LiCrF4 (I41/amd)

This crystal was modelled from LiFeF4 (I41/amd) by replacing Fe by Cr.

Quantum ESPRESSO relaxed the cell in PBE, with GBRV 1.5 ultrasoft PBE pseudopotentials, cutoffs of 45 Ry for the orbitals and 360 Ry for the density, and Gaussian smearing of 0.02 eV. That geometry also served for PBE+U (VASP; U = 3.5 eV on Cr d, U = 4 eV on Mn d, U = 5.3 eV on Fe d, U = 3.32 eV on Co d). A copy was also relaxed with the machine-learned potential MACE-MPA-0.

Computing times, on virtual CPUs of a shared server
Method | k-points | One run
PBE (Quantum ESPRESSO) | 6×6×6 | 2.5 min on 8 CPUs
PBE+U (VASP) | 6×6×6 | not given
MACE-MPA-0 | n/a | under 1 s on 1 CPU
One run is the wall time to compute the 12-atom cell from scratch, at fixed geometry with those k-points, plus any analysis of its bands, orbitals and charges, which differs between methods.

A machine-learned potential finds that this structure, once disturbed, distorts and gains at least 103 meV per atom. Bulk LiCrF4 was computed with parallel spins. At its relaxed geometry under PBE, one antiparallel start ends within 15 meV per magnetic atom, so the true order is left open.

The crystal is tetragonal, I41/amd (No. 141, origin choice 1), with a = 6.268 Å, c = 6.852 Å. Its sites are Li 4b (0, 0, 1/2); F 16h (0.302, 0, 0.045); Cr 4a (0, 0, 0). Li has 4 F at 1.88 Å; Cr has 8 F at 1.92 to 2.37 Å.

Property | PBE | PBE+U | MACE-MPA-0
Band gap (eV) | 0.00 | 2.07 | n/a
Formation energy (eV/atom) | −2.572 | n/a | n/a
Spin moment per atom (μB) | 0.50 | 0.50 | n/a
Volume per atom (Å³) | 11.22 | n/a | 11.55

It has no band gap in PBE. In VASP, PBE gives a band gap of 0.11 eV.

At 0 K, MACE-MPA-0 finds it unstable, with imaginary vibration at the zone centre (down to 203i cm⁻¹).